Magnetic moments of NaGdVO4 (Pbcm)

The starting structure is that of NaGdTiO4 (Pbcm), with Ti replaced by V.

Method
VASP relaxed the atoms and the lattice in PBE+U, with PBE PAW potentials (O, Na_pv, V_pv, Gd), a 520 eV cutoff, Gaussian smearing of 0.05 eV, U = 3.25 eV on V d, U = 6 eV on Gd f and 2×4×4 k-points along the computed cell's own vectors. The spins are collinear and spin–orbit coupling is left out, so no moment has an orbital part. An atom's moment is the part within a sphere round it, so the atoms' moments needn't add up to the cell's. In a test, such moments on V to Ni lay typically 0.2 to 0.4 μB from measured ordered moments. In a test, a search of spin orders like the one below ended with antiparallel spins for three in four known antiferromagnets, and with parallel ones for seven in eight ferromagnets.

Computing times, on virtual CPUs of a shared Intel Xeon server
Method | k-points | Work | Runs | Total CPU time
PBE+U (VASP) | 2×4×4 | 1 cell of 28 atoms, relaxed | 6 | 16 h
A total includes any relaxation, mostly from another method's geometry, and further runs for band edges, spin states, other properties or references, whose cells and meshes can differ.

The PBE+U formation energy is against the pure elements, each relaxed by the same method but with no U on V. It includes the fitted corrections of Wang et al. (2021) that the Materials Project uses: −0.687 eV for each O and −1.700 eV for each V. In a test on known compounds, such values lay typically 0.05 eV per atom from measured enthalpies, and over 0.18 in one case of ten. It doesn't show whether the crystal is stable against other compounds.

Structure
The crystal is orthorhombic (Pbcm). Its 28-atom cell in extended XYZ format, in Å:
28
Lattice="12.1076 0 0 0 5.5042 0 0 0 5.378" pbc="T T T"
O 9.493 4.128 0
O 2.614 1.376 2.689
O 2.614 1.376 0
O 9.493 4.128 2.689
O 3.016 4.128 0
O 9.092 1.376 2.689
O 9.092 1.376 0
O 3.016 4.128 2.689
O 11.246 0.336 4.033
O 0.861 3.088 4.033
O 0.861 5.168 1.344
O 11.246 2.416 1.344
O 7.205 5.216 4.033
O 4.902 2.464 4.033
O 4.902 0.288 1.344
O 7.205 3.04 1.344
Na 4.903 5.479 4.033
Na 7.205 2.727 4.033
Na 7.205 0.026 1.344
Na 4.903 2.778 1.344
V 8.912 5.458 4.033
V 3.196 2.706 4.033
V 3.196 0.046 1.344
V 8.912 2.799 1.344
Gd 1.342 5.374 4.033
Gd 10.766 2.622 4.033
Gd 10.766 0.13 1.344
Gd 1.342 2.882 1.344

Spin moments in μB, in the same order of atoms:
PBE+U: 0.00 0.00 0.00 0.00 0.00 0.00 0.00 0.00 0.01 −0.01 0.01 −0.01 −0.07 0.07 −0.07 0.07 0.00 0.00 0.00 0.00 0.99 −0.99 0.99 −0.99 −6.84 6.84 −6.84 6.84

Results
Property | Method and value
Net spin moment of the 28-atom cell | PBE+U gives 0.00 μB
Formation energy | PBE+U gives −2.916 eV/atom
Volume | PBE+U gives 12.80 Å³ per atom

In PBE+U the state given has antiparallel spins that cancel, and a gap at the computed k-points. Its spins started with sizes of 3 μB on V and 7 μB on Gd. The crystal was first relaxed from a start with parallel spins, and two other patterns of signs were then tried at that geometry. The lower lay 20 meV per atom of Gd or V below the first state, so it was relaxed in its turn and is the one given. The first had antiparallel spins that don't cancel, with a net moment of 24.00 μB for this cell. An order that wasn't tried may lie lower. The relaxation kept the symmetry of the atoms and their starting spins. Any distortions of under 0.02 Å were then averaged out.